Relaxed structures: PuRu2Si2

Films of PuRu2Si2 with (100) faces were cut to different thicknesses. Each has the bulk's composition, and bare surfaces. Indices refer to the conventional cell of the ordered crystal (I4/mmm). The in-plane lattice was held at the bulk's, and all atoms relaxed.

The (100) surface of PuRu2Si2 (I4/mmm), 4.1 Å film, spin-polarized, relaxed in PBEsol:
10
Lattice="9.6904 0 0 0 4.0983 0 0 0 15.0488" pbc="T T F"
Si 1.325 2.049 6.377
Si 8.366 2.049 6.377
Ru 2.491 0 6.561
Ru 7.2 0 6.561
Pu 4.845 2.049 6.846
Pu 0 0 8.203
Ru 2.355 2.049 8.488
Ru 7.336 2.049 8.488
Si 3.521 0 8.672
Si 6.17 0 8.672

The (100) surface of PuRu2Si2 (I4/mmm), 6.1 Å film, spin-polarized, relaxed in PBEsol:
15
Lattice="9.6904 0 0 0 4.0983 0 0 0 17.0976" pbc="T T F"
Ru 2.488 0 6.548
Ru 7.202 0 6.548
Si 1.281 2.049 6.5
Si 8.409 2.049 6.5
Pu 4.845 2.049 6.557
Pu 0 0 8.549
Si 3.632 0 8.549
Si 6.058 0 8.549
Ru 2.448 2.049 8.549
Ru 7.242 2.049 8.549
Ru 2.488 0 10.55
Ru 7.202 0 10.55
Pu 4.845 2.049 10.541
Si 1.281 2.049 10.598
Si 8.409 2.049 10.598

The (100) surface of PuRu2Si2 (I4/mmm), 8.2 Å film, spin-polarized, relaxed in PBEsol:
20
Lattice="9.6904 0 0 0 4.0983 0 0 0 19.1463" pbc="T T F"
Si 1.336 2.049 6.48
Si 8.355 2.049 6.48
Ru 2.57 0 6.555
Ru 7.12 0 6.555
Pu 4.845 2.049 6.585
Pu 0 0 8.375
Si 3.635 0 8.624
Si 6.056 0 8.624
Ru 2.469 2.049 8.556
Ru 7.221 2.049 8.556
Si 1.21 2.049 10.523
Si 8.48 2.049 10.523
Ru 2.376 0 10.591
Ru 7.314 0 10.591
Pu 4.845 2.049 10.771
Pu 0 0 12.562
Ru 2.275 2.049 12.592
Ru 7.415 2.049 12.592
Si 3.51 0 12.667
Si 6.181 0 12.667
